Tetragonal AlB4N5 from first principles

The starting structure is that of BN (F-43m), with 1/5 of the B replaced by Al in one ordered arrangement.

The geometry is from r2SCAN (our DFT code, 500 eV cutoff) under symmetry constraints. Single-point runs followed with the hybrid HSE06 (VASP).

Computing times, on virtual CPUs of a shared AMD EPYC server
Method | k-points | One run
r2SCAN (our DFT code) | 9×9×9 | 35 s on 1 CPU
r2SCAN (VASP) | 9×9×9 | not given
TM (VASP) | 9×9×9 | not given
r2SCAN+D3(BJ)-ATM (our DFT code) | 9×9×9 | 18 s on 1 CPU
r2SCAN50 (our DFT code) | 5×5×5 | 61 s on 1 CPU
HSE06 (VASP) | 5×5×5 | not given
HSE06+BSE (VASP) | 9×9×9 | not given
One run is the wall time to compute the 10-atom cell from scratch, at fixed geometry with those k-points, plus any analysis of its bands, orbitals and charges, which differs between methods. The time of a method with +BSE in its name includes its semilocal bands and screening, but not the run whose gap it borrows.

For the thermal conductivity, force constants were fitted to randomly displaced supercells, with k-meshes of their own, for the phonons' Boltzmann equation with three-phonon, four-phonon and isotope scattering. The crystal is perfect, ordered and at its 0 K volume, and conduction and scattering by electrons are left out. With r2SCAN or PBEsol, half of about 90 measured crystals came within a fifth and nine in ten within a factor of 2, not counting the softest and most anharmonic, for which no value is given. A random alloy can conduct several times less than an ordered one, and tens of times less if its masses differ widely. A learned potential lacks long-range dipole forces, and is typically 10 to 25% from DFT.

data_AlB4N5
_symmetry_space_group_name_H-M 'I-4m2'
_symmetry_Int_Tables_number 119
_cell_length_a 2.644
_cell_length_b 2.644
_cell_length_c 19.149
_cell_angle_alpha 90
_cell_angle_beta 90
_cell_angle_gamma 90
loop_
_atom_site_label
_atom_site_fract_x
_atom_site_fract_y
_atom_site_fract_z
B1 0 0 0.3895
B2 0 0 0.2036
N1 0 0.5 0.0645
N2 0.5 0 0.1573
N3 0 0.5 0.25
Al1 0 0 0

Band gap (eV): r2SCAN gives 3.90, HSE06 gives 4.65
Formation energy (eV/atom): r2SCAN gives −1.177
Volume per atom (Å³): r2SCAN gives 6.70
Mean lattice thermal conductivity at 300 K (W/(m K)): r2SCAN gives 238

In r2SCAN the gap is indirect; the valence edge is mainly N p; the conduction edge is mainly Al p, B p and N s. r2SCAN50 typically makes a semiconductor's gap 2.2 eV too wide. The hybrid r2SCAN50 in our DFT code disagrees on the band gap, giving 7.64 eV. Excitons were added by the Bethe-Salpeter equation (HSE06+BSE, in VASP), on PBEsol bands moved rigidly to the gap of HSE06. In tests, such excitons' binding energies lay up to 35% above those of published calculations. The ions are held still. In a polar crystal their screening weakens the real binding, at times severalfold if it is well under 1 eV. The equation's k-mesh and limited bands can put its refractive index 5% off, or 10% near the absorption edge. HSE06's gap is often 1 to 3 eV too narrow in a wide-gap crystal, and about 1 eV in a thin film, which puts the excitons too low by as much, and an index up to 15% too high. In HSE06+BSE, the lowest direct exciton's binding energy is 0.38 eV and the mean refractive index at 589 nm is 2.15. The binding energy counts from the smallest direct gap, and that exciton is dark or weak.

At 0 K, r2SCAN finds no imaginary vibration at the zone centre.